Crystal record: Rb2BaMgP2O8 (P-3m1)

Rb2BaMgP2O8 was built from Na2BaMgP2O8 (P-3m1) by replacing Na by Rb.

We optimised the atoms and lattice with plane-wave PBEsol in VASP, keeping the symmetry. We then ran the hybrid HSE06@PBE (GPAW) on the result. For comparison we relaxed it with the machine-learned potential SevenNet-0+D3(BJ).

Computing times, on virtual CPUs of a shared Intel Xeon server
Method | k-points | One run
PBEsol (VASP) | 6×6×4 | not given
TPSS (VASP) | 6×6×4 | not given
HSE06@PBE (GPAW) | 3×3×2 | 2.3 min on 4 CPUs
SevenNet-0+D3(BJ) | n/a | under 1 s on 1 CPU
One run is the wall time to compute the 14-atom cell from scratch, at fixed geometry with those k-points, plus any analysis of its bands, orbitals and charges, which differs between methods.

The formation energy's elemental references include orthorhombic P.

The crystal is trigonal (P-3m1). Its primitive cell in extended XYZ format, in Å:
14
Lattice="5.5094 0 0 -2.7547 4.7713 0 0 0 7.3555" pbc="T T T"
O 0 3.181 3.995
O 2.755 1.59 3.361
O 2.755 3.067 1.305
O 4.033 0.852 1.305
O 1.476 0.852 1.305
O 0 1.704 6.05
O -1.279 3.919 6.05
O 1.279 3.919 6.05
Rb 0 3.181 1.331
Rb 2.755 1.59 6.024
Mg 0 0 0
P 0 3.181 5.526
P 2.755 1.59 1.83
Ba 0 0 3.678

At 0 K, PBEsol finds a vibration that is very soft or unstable, though PBEsol in the program Quantum ESPRESSO finds no imaginary vibration at the zone centre.

Property | Method and value
Band gap (eV) | PBEsol gives 5.21, HSE06@PBE gives 7.12
Formation energy (eV/atom) | PBEsol gives −2.620, SevenNet-0+D3(BJ) gives −2.637
Volume per atom (Å³) | PBEsol gives 13.81, SevenNet-0+D3(BJ) gives 14.05
Bulk modulus (GPa) | PBEsol gives 78, SevenNet-0+D3(BJ) gives 75
Harmonic-mean electron mass (m_e) | PBEsol gives 0.422
Mean electronic permittivity | PBEsol gives 3.00

In PBEsol the gap is indirect; the valence edge is mainly O p.